Relaxed structures: FeCo3Pt4

One point defect at a time was put into FeCo3Pt4: Co-on-Fe antisite; Pt-on-Fe antisite; Pt vacancy. The perfect cell has 32 atoms. Its lattice was held, and the atoms relaxed.

FeCo3Pt4 (I4/mmm), spin-polarized, relaxed in r2SCAN:
{"group": "I4/mmm", "cell": {"a": 5.405, "c": 7.437}, "sites": [["Co", "2a", 0, 0, 0], ["Co", "4c", 0, 0.5, 0], ["Fe", "2b", 0, 0, 0.5], ["Pt", "8f", 0.25, 0.25, 0.25]]}

A neutral Co-on-Fe antisite in FeCo3Pt4 (I4/mmm), 32-atom cell, spin-polarized, relaxed in r2SCAN:
{"group": "I4/mmm", "cell": {"a": 7.644, "c": 14.874}, "sites": [["Co", "2a", 0, 0, 0], ["Co", "4c", 0, 0.5, 0], ["Co", "4e", 0, 0, 0.2502], ["Co", "8f", 0.25, 0.25, 0.25], ["Co", "8h", 0.2484, 0.2484, 0], ["Fe", "2b", 0, 0, 0.5], ["Fe", "4d", 0, 0.5, 0.25], ["Pt", "16n", 0, 0.2497, 0.3748], ["Pt", "16n", 0, 0.2499, 0.1256]]}

A neutral Co-on-Fe antisite in FeCo3Pt4 (I4/mmm), 32-atom cell, spin-polarized, relaxed in PBEsol:
{"group": "I4/mmm", "cell": {"a": 7.531, "c": 14.745}, "sites": [["Co", "2a", 0, 0, 0], ["Co", "4c", 0, 0.5, 0], ["Co", "4e", 0, 0, 0.2502], ["Co", "8f", 0.25, 0.25, 0.25], ["Co", "8h", 0.2486, 0.2486, 0], ["Fe", "2b", 0, 0, 0.5], ["Fe", "4d", 0, 0.5, 0.25], ["Pt", "16n", 0, 0.2495, 0.125], ["Pt", "16n", 0, 0.25, 0.3753]]}

A neutral Pt-on-Fe antisite in FeCo3Pt4 (I4/mmm), 32-atom cell, spin-polarized, relaxed in r2SCAN:
{"group": "I4/mmm", "cell": {"a": 7.644, "c": 14.874}, "sites": [["Co", "4c", 0, 0.5, 0], ["Co", "4e", 0, 0, 0.2517], ["Co", "8f", 0.25, 0.25, 0.25], ["Co", "8h", 0.2494, 0.2494, 0], ["Fe", "2b", 0, 0, 0.5], ["Fe", "4d", 0, 0.5, 0.25], ["Pt", "2a", 0, 0, 0], ["Pt", "16n", 0, 0.2492, 0.3758], ["Pt", "16n", 0, 0.2521, 0.1286]]}

A neutral Pt-on-Fe antisite in FeCo3Pt4 (I4/mmm), 32-atom cell, spin-polarized, relaxed in PBEsol:
{"group": "I4/mmm", "cell": {"a": 7.531, "c": 14.745}, "sites": [["Co", "4c", 0, 0.5, 0], ["Co", "4e", 0, 0, 0.2504], ["Co", "8f", 0.25, 0.25, 0.25], ["Co", "8h", 0.2483, 0.2483, 0.5], ["Fe", "2b", 0, 0, 0.5], ["Fe", "4d", 0, 0.5, 0.25], ["Pt", "2a", 0, 0, 0], ["Pt", "16n", 0, 0.2493, 0.3756], ["Pt", "16n", 0, 0.2527, 0.1283]]}

A neutral Pt vacancy in FeCo3Pt4 (I4/mmm), 32-atom cell, spin-polarized, relaxed in r2SCAN:
{"group": "C2/m", "cell": {"a": 16.723, "b": 7.644, "c": 7.644, "beta": 117.2}, "sites": [["Co", "4i", 0.1226, 0.5, 0.8682], ["Co", "4i", 0.1248, 0, 0.3756], ["Co", "8j", 0.1224, 0.2577, 0.6244], ["Co", "8j", 0.1245, 0.2508, 0.1231], ["Fe", "4i", 0.1226, 0.5, 0.3765], ["Fe", "4i", 0.1247, 0, 0.8754], ["Pt", "2a", 0, 0, 0], ["Pt", "2b", 0, 0.5, 0], ["Pt", "2c", 0, 0, 0.5], ["Pt", "4e", 0.25, 0.25, 0], ["Pt", "4f", 0.25, 0.25, 0.5], ["Pt", "4i", 0.2494, 0, 0.25], ["Pt", "4i", 0.2498, 0.5, 0.25], ["Pt", "8j", 0.0008, 0.2551, 0.2567]]}

A neutral Pt vacancy in FeCo3Pt4 (I4/mmm), 32-atom cell, spin-polarized, relaxed in PBEsol:
{"group": "C2/m", "cell": {"a": 16.557, "b": 7.531, "c": 7.531, "beta": 117.05}, "sites": [["Co", "4i", 0.1224, 0.5, 0.8657], ["Co", "4i", 0.125, 0, 0.3743], ["Co", "8j", 0.1229, 0.2551, 0.6234], ["Co", "8j", 0.1248, 0.2487, 0.1243], ["Fe", "4i", 0.1218, 0.5, 0.3803], ["Fe", "4i", 0.1248, 0, 0.8765], ["Pt", "2a", 0, 0, 0], ["Pt", "2b", 0, 0.5, 0], ["Pt", "2c", 0, 0, 0.5], ["Pt", "4e", 0.25, 0.25, 0], ["Pt", "4f", 0.25, 0.25, 0.5], ["Pt", "4i", 0.2489, 0.5, 0.7489], ["Pt", "4i", 0.2495, 0.5, 0.2493], ["Pt", "8j", 0.0001, 0.2553, 0.2557]]}
